Relaxed structures: MoP

One point defect at a time was put into MoP: P vacancy; Mo vacancy; P interstitial. The perfect cell has 36 atoms. Its lattice was held, and the atoms relaxed.

MoP (P3m1), relaxed in PBE:
{"group": "P3m1", "cell": {"a": 3.241, "c": 3.194}, "sites": [["Mo", "1a", 0, 0, 0.9999], ["P", "1b", "1/3", "2/3", 0.5001]]}

A neutral P vacancy in MoP (P3m1), 36-atom cell, relaxed in PBE:
{"group": "R3m", "cell": {"a": 9.724, "c": 19.166}, "sites": [["Mo", "9b", 0.1091, 0.5546, 0.2217], ["Mo", "9b", 0.1093, 0.5547, 0.0554], ["Mo", "9b", 0.1103, 0.2206, 0.0571], ["Mo", "9b", 0.1105, 0.2211, 0.2233], ["Mo", "9b", 0.1109, 0.5554, 0.3883], ["Mo", "9b", 0.1111, 0.2222, 0.8876], ["P", "3a", 0, 0, 0.1369], ["P", "3a", 0, 0, 0.3069], ["P", "3a", 0, 0, 0.4716], ["P", "3a", 0, 0, 0.6376], ["P", "3a", 0, 0, 0.8083], ["P", "18c", 0.0011, 0.3284, 0.9722], ["P", "18c", 0.0024, 0.3356, 0.8055]]}

A neutral Mo vacancy in MoP (P3m1), 36-atom cell, relaxed in PBE:
{"group": "R3m", "cell": {"a": 9.724, "c": 19.166}, "sites": [["Mo", "3a", 0, 0, 0.1657], ["Mo", "3a", 0, 0, 0.3327], ["Mo", "3a", 0, 0, 0.4992], ["Mo", "3a", 0, 0, 0.6673], ["Mo", "3a", 0, 0, 0.8348], ["Mo", "18c", 0.0011, 0.3342, 0.5], ["Mo", "18c", 0.0013, 0.3343, 0.3334], ["P", "9b", 0.2158, 0.1079, 0.0831], ["P", "9b", 0.2165, 0.1082, 0.9171], ["P", "9b", 0.2205, 0.1102, 0.5828], ["P", "9b", 0.2206, 0.4412, 0.9175], ["P", "9b", 0.221, 0.442, 0.0827], ["P", "9b", 0.2219, 0.111, 0.7502]]}

A neutral P interstitial in MoP (P3m1), 36-atom cell, relaxed in PBE:
{"group": "R3m", "cell": {"a": 9.724, "c": 19.166}, "sites": [["Mo", "9b", 0.2032, 0.4063, 0.9436], ["Mo", "9b", 0.2191, 0.1095, 0.9436], ["Mo", "9b", 0.2201, 0.4403, 0.779], ["Mo", "9b", 0.2202, 0.1101, 0.4429], ["Mo", "9b", 0.222, 0.111, 0.6097], ["Mo", "9b", 0.2222, 0.4443, 0.4416], ["P", "3a", 0, 0, 0.2751], ["P", "9b", 0.1042, 0.5521, 0.8605], ["P", "9b", 0.1049, 0.2097, 0.8559], ["P", "9b", 0.1062, 0.2125, 0.0327], ["P", "9b", 0.1074, 0.5537, 0.0255], ["P", "9b", 0.1091, 0.5545, 0.3592], ["P", "9b", 0.1096, 0.5548, 0.1928]]}
